Relaxed structures: Ta

Biaxial strain was applied to pure Ta in the (001) plane. Positive strain is tensile. The atoms and the rest of the lattice relaxed, so that the only stress is the imposed one.

Ta (Im-3m), -2% biaxial strain in the (001) plane, relaxed in PBE (VASP):
{"group": "I4/mmm", "cell": {"a": 3.252, "c": 3.402}, "sites": [["Ta", "2a", 0, 0, 0]]}

Ta (Im-3m), -1% biaxial strain in the (001) plane, relaxed in PBE (VASP):
{"group": "I4/mmm", "cell": {"a": 3.286, "c": 3.358}, "sites": [["Ta", "2a", 0, 0, 0]]}

Ta (Im-3m), +1% biaxial strain in the (001) plane, relaxed in PBE (VASP):
{"group": "I4/mmm", "cell": {"a": 3.352, "c": 3.28}, "sites": [["Ta", "2a", 0, 0, 0]]}

Ta (Im-3m), +2% biaxial strain in the (001) plane, relaxed in PBE (VASP):
{"group": "I4/mmm", "cell": {"a": 3.385, "c": 3.244}, "sites": [["Ta", "2a", 0, 0, 0]]}

Ta (Im-3m), +2% biaxial strain in the (001) plane, other dimensions held, relaxed in PBE (VASP):
{"group": "I4/mmm", "cell": {"a": 3.385, "c": 3.319}, "sites": [["Ta", "2a", 0, 0, 0]]}
